Relaxed structures: Sn2PtSe6

Sheets with different numbers of layers were taken from layered Sn2PtSe6, stacked as in the bulk. Each sheet stands free in vacuum, and its atoms and in-plane lattice relaxed.

Sn2PtSe6 (C2/m), relaxed in rVV10:
{"group": "C2/m", "cell": {"a": 13.332, "b": 3.914, "c": 8.785, "beta": 99.59}, "sites": [["Pt", "2c", 0, 0, 0.5], ["Se", "4i", 0.0364, 0.5, 0.3234], ["Se", "4i", 0.1305, 0, 0.0498], ["Se", "4i", 0.1881, 0, 0.6226], ["Sn", "4i", 0.1624, 0.5, 0.835]]}

A sheet of Sn2PtSe6 (C2/m), 1 layer, relaxed in r2SCAN+rVV10:
9
Lattice="9.9329 0.0008 0 -0.7181 3.7072 0 0 0 16.3002" pbc="T T F"
Se 8.113 3.495 6.545
Se 5.149 0.997 6.659
Se 1.871 2.286 6.77
Sn 5.99 3.083 8.136
Pt 3.161 0.612 8.15
Sn 9.547 1.849 8.164
Se 3.732 2.646 9.53
Se 1.173 0.227 9.642
Se 7.424 1.438 9.755

A sheet of Sn2PtSe6 (C2/m), 1 layer, relaxed in rVV10:
9
Lattice="10.153 0.0026 0 -0.7333 3.7859 0 0 0 16.3002" pbc="T T F"
Se 8.29 3.57 6.506
Se 5.257 1.018 6.627
Se 1.919 2.336 6.741
Sn 6.123 3.15 8.137
Pt 3.231 0.626 8.15
Sn 9.759 1.89 8.163
Se 3.81 2.702 9.56
Se 1.205 0.233 9.673
Se 7.592 1.471 9.794

A sheet of Sn2PtSe6 (C2/m), 2 layers, relaxed in r2SCAN+rVV10:
18
Lattice="9.9548 0.0013 0 -0.7194 3.7144 0 0 0 22.0154" pbc="T T F"
Se 8.122 3.5 6.375
Se 5.171 1.002 6.52
Se 1.896 2.294 6.605
Pt 3.174 0.615 7.995
Sn 9.579 1.855 7.975
Sn 6.008 3.091 7.994
Se 3.735 2.65 9.382
Se 1.17 0.227 9.46
Se 7.471 1.447 9.595
Se 5.201 1.007 12.42
Se 1.547 2.227 12.555
Se 8.217 3.519 12.634
Sn 3.093 0.599 14.041
Pt 9.498 1.84 14.02
Sn 5.944 3.078 14.022
Se 0.821 0.159 15.411
Se 7.501 1.453 15.496
Se 3.83 2.669 15.64

A sheet of Sn2PtSe6 (C2/m), 2 layers, relaxed in rVV10:
18
Lattice="10.2101 0.0023 0 -0.7376 3.8079 0 0 0 22.0154" pbc="T T F"
Se 8.317 3.586 6.437
Se 5.297 1.026 6.615
Se 1.967 2.356 6.683
Pt 3.256 0.631 8.111
Sn 9.829 1.904 8.054
Sn 6.161 3.169 8.113
Se 3.817 2.715 9.528
Se 1.197 0.232 9.582
Se 7.684 1.488 9.739
Se 5.314 1.029 12.277
Se 1.59 2.283 12.433
Se 8.443 3.611 12.487
Pt 9.741 1.887 13.904
Sn 6.099 3.157 13.902
Sn 3.168 0.614 13.961
Se 0.821 0.159 15.332
Se 7.7 1.491 15.401
Se 3.942 2.739 15.578
